RbCuTe (P4/nmm)

RbCuTe was modelled from NaCuTe (P4/nmm) by replacing Na by Rb.

The geometry is from PBE (VASP, 520 eV cutoff) under symmetry constraints. Single-point runs followed with LDA (Quantum ESPRESSO) and all-electron PBEsol (FLEUR). Values from the machine-learned potential MACE-MPA-0 follow a separate relaxation.

Computing times, on virtual CPUs of a shared server
Method | k-points | One run
PBE (VASP) | 8×8×5 | not given
LDA (Quantum ESPRESSO) | 8×8×5 | 3.3 min on 4 CPUs
PBEsol (FLEUR) | 8×8×5 | not given
MACE-MPA-0 | n/a | under 1 s on 1 CPU
One run is the wall time to compute the 6-atom cell from scratch, at fixed geometry with those k-points, plus any analysis of its bands, orbitals and charges, which differs between methods.

Spin-orbit coupling is left out of the properties listed below, though the crystal holds Te. In PBE, the valence edge lies off the points of symmetry and was only roughly located, which at times puts the hole mass 10% or more off.

The crystal is tetragonal (P4/nmm). Its primitive cell in extended XYZ format, in Å:
6
Lattice="4.7183 0 0 0 4.7183 0 0 0 8.1684" pbc="T T T"
Rb 2.359 0 1.386
Rb 0 2.359 6.783
Cu 0 0 4.084
Cu 2.359 2.359 4.084
Te 2.359 0 5.503
Te 0 2.359 2.665

At 0 K, PBE finds a vibration that is very soft or unstable.

Band gap (eV): PBE gives 0.58, LDA gives 0.36, PBEsol gives 0.48
Formation energy (eV/atom): PBE gives −0.487, MACE-MPA-0 gives −0.505
Volume per atom (Å³): PBE gives 30.31, MACE-MPA-0 gives 30.61
Harmonic-mean electron mass (m_e): PBE gives 0.121, PBEsol gives 0.106
Harmonic-mean hole mass (m_e): PBE gives 0.61, PBEsol gives 0.59
Highest TO phonon at Γ (cm⁻¹): PBE gives 115, MACE-MPA-0 gives 117

In PBE the gap is nearly direct; the valence edge is mainly Cu d and Te p; the conduction edge is mainly Te s, Cu s and Rb s. Local-orbital PBE+D3(BJ) in the program CP2K disagrees on the harmonic-mean electron mass, giving 0.301 m_e.